Relaxed structures: Ta8CrCo15

A second Cr atom was put on Co sites at different distances from the first, in Cr-doped TaCo2. All runs used one cell of 24 atoms, in which the atoms and the lattice relaxed.

Ta8CrCo15 (R-3m), spin-polarized, relaxed in PBEsol:
{"group": "R-3m", "cell": {"a": 9.437, "c": 11.464}, "sites": [["Co", "9e", 0, 0.5, 0], ["Co", "18g", 0, 0.2491, 0.5], ["Co", "18h", 0.0841, 0.1683, 0.1624], ["Cr", "3a", 0, 0, 0], ["Ta", "6c", 0, 0, 0.375], ["Ta", "18h", 0.0062, 0.5031, 0.3746]]}

Ta4CrCo7 (Cm), close pair, relaxed in PBEsol:
{"group": "Cm", "cell": {"a": 9.37, "b": 9.473, "c": 6.68, "beta": 90.0}, "sites": [["Co", "2a", 0.1198, 0, 0.1306], ["Co", "2a", 0.3802, 0, 0.1303], ["Co", "4b", 0.0022, 0.374, 0.8752], ["Co", "4b", 0.1248, 0.2501, 0.6234], ["Co", "4b", 0.2501, 0.3731, 0.3687], ["Co", "4b", 0.2502, 0.1245, 0.3758], ["Co", "4b", 0.3747, 0.2501, 0.6242], ["Co", "4b", 0.4981, 0.374, 0.8753], ["Cr", "2a", 0.1244, 0.5, 0.1207], ["Cr", "2a", 0.3756, 0.5, 0.1206], ["Ta", "2a", 0.0043, 0, 0.5057], ["Ta", "2a", 0.25, 0.5, 0.7394], ["Ta", "2a", 0.25, 0, 0.7545], ["Ta", "2a", 0.4957, 0, 0.5058], ["Ta", "4b", 0.25, 0.2456, 0.9952], ["Ta", "4b", 0.5, 0.25, 0.2584]]}

Ta4CrCo7 (C2), middle pair, relaxed in PBEsol:
{"group": "C2", "cell": {"a": 9.373, "b": 9.484, "c": 6.674, "beta": 90.0}, "sites": [["Co", "2a", 0, 0.3674, 0], ["Co", "2b", 0, 0.6323, 0.5], ["Co", "4c", 0.1163, 0.5001, 0.2497], ["Co", "4c", 0.1169, 0.0001, 0.2498], ["Co", "4c", 0.125, 0.7489, 0.2438], ["Co", "4c", 0.1251, 0.2513, 0.2566], ["Co", "4c", 0.2469, 0.1192, 0.5085], ["Co", "4c", 0.2469, 0.8805, 0.9916], ["Cr", "2a", 0, 0.8734, 0], ["Cr", "2b", 0, 0.1266, 0.5], ["Ta", "4c", 0.1259, 0.6208, 0.8715], ["Ta", "4c", 0.1259, 0.3792, 0.6285], ["Ta", "4c", 0.1297, 0.8703, 0.6229], ["Ta", "4c", 0.1298, 0.1296, 0.8771]]}

Ta4CrCo7 (P2/m), far pair, relaxed in PBEsol:
{"group": "P2/m", "cell": {"a": 4.695, "b": 4.741, "c": 6.66, "beta": 90.89}, "sites": [["Co", "1b", 0, 0.5, 0], ["Co", "1c", 0, 0, 0.5], ["Co", "1e", 0.5, 0.5, 0], ["Co", "4o", 0.2589, 0.2514, 0.2526], ["Cr", "1g", 0.5, 0, 0.5], ["Ta", "2m", 0.2433, 0, 0.8793], ["Ta", "2n", 0.2446, 0.5, 0.6314]]}
